Crystal record: BaCdOS (R3m)

BaCdOS was derived from BaSrOS (R3m; itself made from BaO by substitution) by replacing Sr by Cd.

Method
The geometry is from PBE (VASP, 520 eV cutoff) under symmetry constraints. Single-point runs followed with the hybrid HSE06@PBE (GPAW). Values from the machine-learned potential SevenNet-l3i5+D3(BJ) follow a separate relaxation.

Computing times, on virtual CPUs of a shared server
Method | k-points | One run
PBE (VASP) | 8×8×8 | not given
revTPSS (VASP) | 8×8×8 | not given
HSE06@PBE (GPAW) | 5×5×5 | 7.4 min on 4 CPUs
SevenNet-l3i5+D3(BJ) | n/a | under 1 s on 1 CPU
One run is the wall time to compute the 4-atom cell from scratch, at fixed geometry with those k-points, plus any analysis of its bands, orbitals and charges, which differs between methods.

A machine-learned potential finds that this structure, once disturbed, distorts and gains at least 191 meV per atom. The formation energy's elemental references include the S8 molecule.

Structure
data_BaCdOS
_symmetry_space_group_name_H-M 'R3m'
_symmetry_Int_Tables_number 160
_cell_length_a 4.067
_cell_length_b 4.067
_cell_length_c 18.924
_cell_angle_alpha 90
_cell_angle_beta 90
_cell_angle_gamma 120
loop_
_atom_site_label
_atom_site_fract_x
_atom_site_fract_y
_atom_site_fract_z
O1 0 0 0.2534
S1 0 0 0.7713
Cd1 0 0 0.4972
Ba1 0 0 0.9782

Ba has 3 O at 2.59 Å; Cd has 3 S at 2.60 Å.

Stability
At 0 K, PBE finds it unstable against strain.

Properties
Property | Method and value
Band gap (eV) | PBE gives 1.60, HSE06@PBE gives 2.58
Formation energy (eV/atom) | PBE gives −1.442, SevenNet-l3i5+D3(BJ) gives −1.568
Volume per atom (Å³) | PBE gives 22.59, SevenNet-l3i5+D3(BJ) gives 21.32
Harmonic-mean electron mass (m_e) | PBE gives 0.231
Long-wavelength refractive index | PBE gives 2.44
Highest TO phonon at Γ (cm⁻¹) | PBE gives 287, SevenNet-l3i5+D3(BJ) gives 312

In PBE the gap is indirect; the valence edge is mainly O p and S p.